Sc4CSeS2 (P2/m)

Sc4CSeS2 was modelled from Y4CSeS2 (P2/m) by replacing Y by Sc.

Our DFT code relaxed the cell in r2SCAN, with our DFT code's soft PAW datasets, plane waves to 500 eV, Gaussian smearing of 0.1 eV. A copy was also relaxed with PBEsol (our DFT code).

Computing times, on virtual CPUs of a shared AMD EPYC server
Method | k-points | One run
r2SCAN (our DFT code) | 6×10×6 | 83 s on 1 CPU
PBEsol (our DFT code) | 6×10×6 | 59 s on 1 CPU
LAK (VASP) | 6×10×6 | not given
HISS (our DFT code) | 5×8×5 | 54 s on 4 CPUs
HSE06 (our DFT code) | 5×8×5 | 51 s on 4 CPUs
One run is the wall time to compute the 8-atom cell from scratch, at fixed geometry with those k-points, plus any analysis of its bands, orbitals and charges, which differs between methods.

The formation energy's elemental references include diamond-cubic C and the S8 molecule. The resistivity is only the part that phonons cause in a perfect, ordered crystal, by the Boltzmann equation with harmonic phonons and no thermal expansion. In tests, half of 74 compounds measured 1.1 to 2 times r2SCAN's value, or 1.2 to 2.1 times PBEsol's, in part from their defects. A quarter measured more, carbides often several times as much, and a few about a third less than was computed. The mean over directions is the inverse of the mean conductivity, and is near a polycrystal's value.

Formation energy (eV/atom): r2SCAN gives −1.792, PBEsol gives −1.632
Volume per atom (Å³): r2SCAN gives 17.20, PBEsol gives 16.62
Resistivity from phonons at 300 K (mean over directions), in μΩ cm: r2SCAN gives 35.0, PBEsol gives 28.6
Bulk modulus (GPa): PBEsol gives 112

It has no band gap in r2SCAN, and the states at the Fermi level are mainly Sc d. It has none in HISS or HSE06 either.

At 0 K, r2SCAN finds no imaginary vibration in a supercell of 128 atoms.

The crystal is monoclinic (P2/m). Its primitive cell in POSCAR format:
Sc4CSeS2
1.0
6.2972 0 -0.0006
0 3.5966 0
-2.0989 0 6.0754
C S Se Sc
1 2 1 4
Direct
0 0 0
0.5 0.5 0
0.5 0 0.5
0 0.5 0.5
0.2339 0 0.7866
0.7661 0 0.2134
0.218 0.5 0.2113
0.782 0.5 0.7887